Relaxed structures: Al5BN3As3

One point defect at a time was put into Al5BN3As3: N vacancy (site 1 of 3); B-on-Al antisite (site 1 of 5); Al vacancy (site 5 of 5). The perfect cell has 48 atoms. Its lattice was held, and the atoms relaxed.

Al5BN3As3 (P3m1), relaxed in r2SCAN:
{"group": "P3m1", "cell": {"a": 3.421, "c": 17.334}, "sites": [["Al", "1b", "1/3", "2/3", 0.3195], ["Al", "1b", "1/3", "2/3", 0.9737], ["Al", "1c", "2/3", "1/3", 0.182], ["Al", "1c", "2/3", "1/3", 0.5288], ["Al", "1c", "2/3", "1/3", 0.8366], ["As", "1c", "2/3", "1/3", 0.0414], ["As", "1c", "2/3", "1/3", 0.3878], ["As", "1c", "2/3", "1/3", 0.6936], ["B", "1b", "1/3", "2/3", 0.6463], ["N", "1b", "1/3", "2/3", 0.2103], ["N", "1b", "1/3", "2/3", 0.5555], ["N", "1b", "1/3", "2/3", 0.8645]]}

Al5BN3As3 (P3m1), relaxed in PBEsol:
{"group": "P3m1", "cell": {"a": 3.396, "c": 17.496}, "sites": [["Al", "1a", 0, 0, 0.1646], ["Al", "1a", 0, 0, 0.4693], ["Al", "1a", 0, 0, 0.8169], ["Al", "1c", "2/3", "1/3", 0.0289], ["Al", "1c", "2/3", "1/3", 0.6815], ["As", "1a", 0, 0, 0.3067], ["As", "1a", 0, 0, 0.6104], ["As", "1a", 0, 0, 0.9577], ["B", "1c", "2/3", "1/3", 0.3534], ["N", "1c", "2/3", "1/3", 0.1371], ["N", "1c", "2/3", "1/3", 0.4436], ["N", "1c", "2/3", "1/3", 0.7899]]}

A neutral N vacancy (site 1 of 3) in Al5BN3As3 (P3m1), 48-atom cell, relaxed in r2SCAN:
{"group": "P3m1", "cell": {"a": 6.843, "c": 17.334}, "sites": [["Al", "1a", 0, 0, 0.0613], ["Al", "1a", 0, 0, 0.6805], ["Al", "1c", "2/3", "1/3", 0.162], ["Al", "1c", "2/3", "1/3", 0.4689], ["Al", "1c", "2/3", "1/3", 0.818], ["Al", "3d", 0.0005, 0.5003, 0.6808], ["Al", "3d", 0.0032, 0.5016, 0.0262], ["Al", "3d", 0.1664, 0.3329, 0.8199], ["Al", "3d", 0.1667, 0.3334, 0.4685], ["Al", "3d", 0.1736, 0.3473, 0.1598], ["As", "1c", "2/3", "1/3", 0.3048], ["As", "1c", "2/3", "1/3", 0.6114], ["As", "1c", "2/3", "1/3", 0.9582], ["As", "3d", 0.1562, 0.3125, 0.9616], ["As", "3d", 0.1665, 0.3331, 0.3042], ["As", "3d", 0.1667, 0.3334, 0.6109], ["B", "1a", 0, 0, 0.3517], ["B", "3d", 0.5001, 0.0001, 0.3519], ["N", "1a", 0, 0, 0.4429], ["N", "1a", 0, 0, 0.7891], ["N", "3d", 0.0007, 0.5003, 0.1346], ["N", "3d", 0.5, 0.0001, 0.7899], ["N", "3d", 0.5001, 0.0002, 0.4432]]}

A neutral N vacancy (site 1 of 3) in Al5BN3As3 (P3m1), 48-atom cell, relaxed in PBEsol:
{"group": "P3m1", "cell": {"a": 6.792, "c": 17.496}, "sites": [["Al", "1a", 0, 0, 0.0635], ["Al", "1a", 0, 0, 0.6809], ["Al", "1c", "2/3", "1/3", 0.1628], ["Al", "1c", "2/3", "1/3", 0.4677], ["Al", "1c", "2/3", "1/3", 0.8174], ["Al", "3d", 0.0049, 0.5025, 0.0282], ["Al", "3d", 0.1668, 0.3335, 0.4678], ["Al", "3d", 0.1668, 0.3336, 0.8188], ["Al", "3d", 0.1721, 0.3442, 0.161], ["Al", "3d", 0.5001, 0.0002, 0.6811], ["As", "1c", "2/3", "1/3", 0.3052], ["As", "1c", "2/3", "1/3", 0.6095], ["As", "1c", "2/3", "1/3", 0.9579], ["As", "3d", 0.1543, 0.3086, 0.9605], ["As", "3d", 0.1665, 0.3329, 0.3046], ["As", "3d", 0.1668, 0.3335, 0.6096], ["B", "1a", 0, 0, 0.3518], ["B", "3d", 0, 0.5, 0.3518], ["N", "1a", 0, 0, 0.4424], ["N", "1a", 0, 0, 0.7891], ["N", "3d", 0, 0.5, 0.4424], ["N", "3d", 0.0002, 0.5001, 0.1359], ["N", "3d", 0.5002, 0.0004, 0.7897]]}

A neutral B-on-Al antisite (site 1 of 5) in Al5BN3As3 (P3m1), 48-atom cell, relaxed in r2SCAN (doubtful: the result may have an error that comes from the set-up or the analysis):
{"group": "P3m1", "cell": {"a": 6.843, "c": 17.334}, "sites": [["Al", "1a", 0, 0, 0.4622], ["Al", "1a", 0, 0, 0.821], ["Al", "1b", "1/3", "2/3", 0.0269], ["Al", "1b", "1/3", "2/3", 0.6791], ["Al", "3d", 0.0004, 0.5002, 0.8169], ["Al", "3d", 0.3294, 0.1647, 0.6797], ["Al", "3d", 0.3435, 0.1717, 0.0384], ["Al", "3d", 0.5003, 0.0005, 0.1633], ["Al", "3d", 0.5006, 0.0011, 0.4676], ["As", "1a", 0, 0, 0.3027], ["As", "1a", 0, 0, 0.6078], ["As", "1a", 0, 0, 0.9616], ["As", "3d", 0.5005, 0.0009, 0.3054], ["As", "3d", 0.5007, 0.0014, 0.6108], ["As", "3d", 0.5027, 0.0054, 0.9579], ["B", "1a", 0, 0, 0.1598], ["B", "1b", "1/3", "2/3", 0.3522], ["B", "3d", 0.3307, 0.1654, 0.3519], ["N", "1b", "1/3", "2/3", 0.1349], ["N", "1b", "1/3", "2/3", 0.4437], ["N", "1b", "1/3", "2/3", 0.788], ["N", "3d", 0.2646, 0.1323, 0.1424], ["N", "3d", 0.3325, 0.1663, 0.7888], ["N", "3d", 0.3352, 0.1676, 0.4437]]}

A neutral B-on-Al antisite (site 1 of 5) in Al5BN3As3 (P3m1), 48-atom cell, relaxed in PBEsol (doubtful: the result may have an error that comes from the set-up or the analysis):
{"group": "P3m1", "cell": {"a": 6.792, "c": 17.496}, "sites": [["Al", "1a", 0, 0, 0.4614], ["Al", "1a", 0, 0, 0.8211], ["Al", "1b", "1/3", "2/3", 0.0284], ["Al", "1b", "1/3", "2/3", 0.6796], ["Al", "3d", 0.0005, 0.5002, 0.8165], ["Al", "3d", 0.328, 0.164, 0.6804], ["Al", "3d", 0.3443, 0.1722, 0.0398], ["Al", "3d", 0.5004, 0.0009, 0.4669], ["Al", "3d", 0.5011, 0.0022, 0.1641], ["As", "1a", 0, 0, 0.3018], ["As", "1a", 0, 0, 0.6059], ["As", "1a", 0, 0, 0.9619], ["As", "3d", 0.5004, 0.0008, 0.3054], ["As", "3d", 0.5011, 0.0022, 0.6096], ["As", "3d", 0.503, 0.006, 0.9573], ["B", "1a", 0, 0, 0.1617], ["B", "1b", "1/3", "2/3", 0.3519], ["B", "3d", 0.331, 0.1655, 0.3513], ["N", "1b", "1/3", "2/3", 0.136], ["N", "1b", "1/3", "2/3", 0.4427], ["N", "1b", "1/3", "2/3", 0.7881], ["N", "3d", 0.2654, 0.1327, 0.1439], ["N", "3d", 0.3321, 0.166, 0.7891], ["N", "3d", 0.3348, 0.1674, 0.4424]]}

A neutral Al vacancy (site 5 of 5) in Al5BN3As3 (P3m1), 48-atom cell, relaxed in r2SCAN (doubtful: the result may have an error that comes from the set-up or the analysis):
{"group": "P3m1", "cell": {"a": 6.843, "c": 17.334}, "sites": [["Al", "1a", 0, 0, 0.6812], ["Al", "1c", "2/3", "1/3", 0.1609], ["Al", "1c", "2/3", "1/3", 0.4698], ["Al", "1c", "2/3", "1/3", 0.818], ["Al", "3d", 0.0024, 0.5012, 0.6814], ["Al", "3d", 0.0075, 0.5038, 0.0246], ["Al", "3d", 0.1589, 0.3178, 0.1611], ["Al", "3d", 0.1665, 0.333, 0.4678], ["Al", "3d", 0.1669, 0.3337, 0.8216], ["As", "1c", "2/3", "1/3", 0.3055], ["As", "1c", "2/3", "1/3", 0.613], ["As", "1c", "2/3", "1/3", 0.9571], ["As", "3d", 0.1389, 0.2778, 0.9622], ["As", "3d", 0.1664, 0.3329, 0.611], ["As", "3d", 0.1675, 0.3349, 0.306], ["B", "1a", 0, 0, 0.3528], ["B", "3d", 0.0004, 0.5002, 0.3535], ["N", "1a", 0, 0, 0.1457], ["N", "1a", 0, 0, 0.4446], ["N", "1a", 0, 0, 0.7894], ["N", "3d", 0.0011, 0.5005, 0.7903], ["N", "3d", 0.5007, 0.0015, 0.4451], ["N", "3d", 0.5008, 0.0015, 0.1332]]}

A neutral Al vacancy (site 5 of 5) in Al5BN3As3 (P3m1), 48-atom cell, relaxed in PBEsol (doubtful: the result may have an error that comes from the set-up or the analysis):
{"group": "P3m1", "cell": {"a": 6.792, "c": 17.496}, "sites": [["Al", "1a", 0, 0, 0.6827], ["Al", "1c", "2/3", "1/3", 0.1607], ["Al", "1c", "2/3", "1/3", 0.4686], ["Al", "1c", "2/3", "1/3", 0.8187], ["Al", "3d", 0.003, 0.5015, 0.6828], ["Al", "3d", 0.0116, 0.5058, 0.0255], ["Al", "3d", 0.1598, 0.3196, 0.1611], ["Al", "3d", 0.1665, 0.3331, 0.4663], ["Al", "3d", 0.1671, 0.3342, 0.8225], ["As", "1c", "2/3", "1/3", 0.3054], ["As", "1c", "2/3", "1/3", 0.6119], ["As", "1c", "2/3", "1/3", 0.9576], ["As", "3d", 0.1362, 0.2723, 0.9624], ["As", "3d", 0.1663, 0.3326, 0.6097], ["As", "3d", 0.1674, 0.3348, 0.3058], ["B", "1a", 0, 0, 0.3522], ["B", "3d", 0.0003, 0.5002, 0.353], ["N", "1a", 0, 0, 0.1455], ["N", "1a", 0, 0, 0.4434], ["N", "1a", 0, 0, 0.7903], ["N", "3d", 0.0011, 0.5005, 0.791], ["N", "3d", 0.5002, 0.0004, 0.1339], ["N", "3d", 0.5007, 0.0015, 0.444]]}
